Crystal record: SrGe2Sb2 (R-3m)

SrGe2Sb2 was built from SrSn2Sb2 (R-3m) by replacing Sn by Ge.

Method
We optimised the atoms and lattice with plane-wave r2SCAN in VASP, keeping the symmetry. For comparison we relaxed it with PBEsol (GPAW), the machine-learned potential MACE-MPA-0 and mBEEF (VASP).

Computing times, on virtual CPUs of a shared AMD EPYC server
Method | k-points | One run
r2SCAN (VASP) | 6×6×6 | not given
r2SCAN (GPAW) | 6×6×6 | 4.9 min on 8 CPUs
PBEsol (GPAW) | 6×6×6 | 3.1 min on 2 CPUs
mBEEF (VASP) | 6×6×6 | not given
MACE-MPA-0 | n/a | under 1 s on 1 CPU
One run is the wall time to compute the 5-atom cell from scratch, at fixed geometry with those k-points, plus any analysis of its bands, orbitals and charges, which differs between methods.

Spin-orbit coupling is left out of the properties listed below, though the crystal holds Sb. mBEEF is a meta-GGA that was fitted to molecules, solids and adsorption together. mBEEF typically makes a semiconductor's gap 0.5 eV too narrow.

Properties
Property | Method and value
Band gap (eV) | r2SCAN gives 0.00, PBEsol gives 0.00, mBEEF gives 0.11
Formation energy (eV/atom) | r2SCAN gives −0.318, PBEsol gives −0.308, MACE-MPA-0 gives −0.264, mBEEF gives −0.269
Volume per atom (Å³) | r2SCAN gives 28.64, PBEsol gives 27.40, MACE-MPA-0 gives 29.40, mBEEF gives 28.04

It has no band gap in r2SCAN.

Stability
At 0 K, MACE-MPA-0 finds it unstable against strain.

Structure
The crystal is trigonal (R-3m). Its primitive cell in extended XYZ format, in Å:
5
Lattice="-4.2748 0 0 2.1374 -3.7021 0 2.1374 1.234 9.0472" pbc="T T T"
Sr 0 0 0
Ge 0 0 5.503
Ge 0 -2.468 3.544
Sb -2.137 -1.234 2.249
Sb 2.137 -1.234 6.798

Sr has 6 Sb at 3.34 Å; Ge has 3 Sb at 2.79 Å.